Relaxed structures: NbV2Ge6

Biaxial strain was applied to NbV2Ge6 in the (010) plane. Positive strain is tensile. Indices refer to the conventional cell of the ordered crystal (C222). On the hexagonal axes of the simpler crystal in which Nb and V aren't told apart, (010) is of the type {10-10}. The atoms and the rest of the lattice relaxed, so that the only stress is the imposed one.

NbV2Ge6 (C222), relaxed in PBEsol (GPAW):
{"group": "C222", "cell": {"a": 4.843, "b": 8.338, "c": 6.622}, "sites": [["Ge", "4g", 0, 0.1654, 0], ["Ge", "8l", 0.2461, 0.0852, 0.6614], ["Nb", "2b", 0, 0.5, 0], ["V", "4k", 0.25, 0.25, 0.3316]]}

NbV2Ge6 (C222), -0.75% biaxial strain in the (010) plane, relaxed in r2SCAN (VASP):
{"group": "C222", "cell": {"a": 4.836, "b": 8.41, "c": 6.582}, "sites": [["Ge", "4g", 0, 0.1647, 0], ["Ge", "8l", 0.2453, 0.0858, 0.6606], ["Nb", "2b", 0, 0.5, 0], ["V", "4k", 0.25, 0.25, 0.3316]]}

NbV2Ge6 (C222), -0.75% biaxial strain in the (010) plane, relaxed in PBEsol (GPAW):
{"group": "C222", "cell": {"a": 4.807, "b": 8.369, "c": 6.572}, "sites": [["Ge", "4g", 0, 0.1653, 0], ["Ge", "8l", 0.2463, 0.0857, 0.6611], ["Nb", "2b", 0, 0.5, 0], ["V", "4k", 0.25, 0.25, 0.3319]]}

NbV2Ge6 (C222), -1.5% biaxial strain in the (010) plane, relaxed in r2SCAN (VASP):
{"group": "C222", "cell": {"a": 4.799, "b": 8.444, "c": 6.532}, "sites": [["Ge", "4g", 0, 0.1646, 0], ["Ge", "8l", 0.2455, 0.0864, 0.6603], ["Nb", "2b", 0, 0.5, 0], ["V", "4k", 0.25, 0.25, 0.3319]]}

NbV2Ge6 (C222), -1.5% biaxial strain in the (010) plane, relaxed in PBEsol (GPAW):
{"group": "C222", "cell": {"a": 4.77, "b": 8.403, "c": 6.523}, "sites": [["Ge", "4g", 0, 0.1652, 0], ["Ge", "8l", 0.2465, 0.0863, 0.6607], ["Nb", "2b", 0, 0.5, 0], ["V", "4k", 0.25, 0.25, 0.3322]]}

NbV2Ge6 (C222), -2.25% biaxial strain in the (010) plane, relaxed in r2SCAN (VASP):
{"group": "C222", "cell": {"a": 4.762, "b": 8.481, "c": 6.482}, "sites": [["Ge", "4g", 0, 0.1644, 0], ["Ge", "8l", 0.2457, 0.087, 0.6599], ["Nb", "2b", 0, 0.5, 0], ["V", "4k", 0.25, 0.25, 0.3321]]}

NbV2Ge6 (C222), -2.25% biaxial strain in the (010) plane, relaxed in PBEsol (GPAW):
{"group": "C222", "cell": {"a": 4.734, "b": 8.441, "c": 6.473}, "sites": [["Ge", "4g", 0, 0.1651, 0], ["Ge", "8l", 0.2467, 0.0869, 0.6603], ["Nb", "2b", 0, 0.5, 0], ["V", "4k", 0.25, 0.25, 0.3324]]}

NbV2Ge6 (C222), -2.25% biaxial strain in the (010) plane, other dimensions held, relaxed in r2SCAN (VASP):
{"group": "C222", "cell": {"a": 4.762, "b": 8.38, "c": 6.482}, "sites": [["Ge", "4g", 0, 0.1645, 0], ["Ge", "8l", 0.2453, 0.0864, 0.6602], ["Nb", "2b", 0, 0.5, 0], ["V", "4k", 0.25, 0.25, 0.3318]]}

NbV2Ge6 (C222), -2.25% biaxial strain in the (010) plane, other dimensions held, relaxed in PBEsol (GPAW):
{"group": "C222", "cell": {"a": 4.734, "b": 8.338, "c": 6.473}, "sites": [["Ge", "4g", 0, 0.1652, 0], ["Ge", "8l", 0.2463, 0.0863, 0.6606], ["Nb", "2b", 0, 0.5, 0], ["V", "4k", 0.25, 0.25, 0.3321]]}
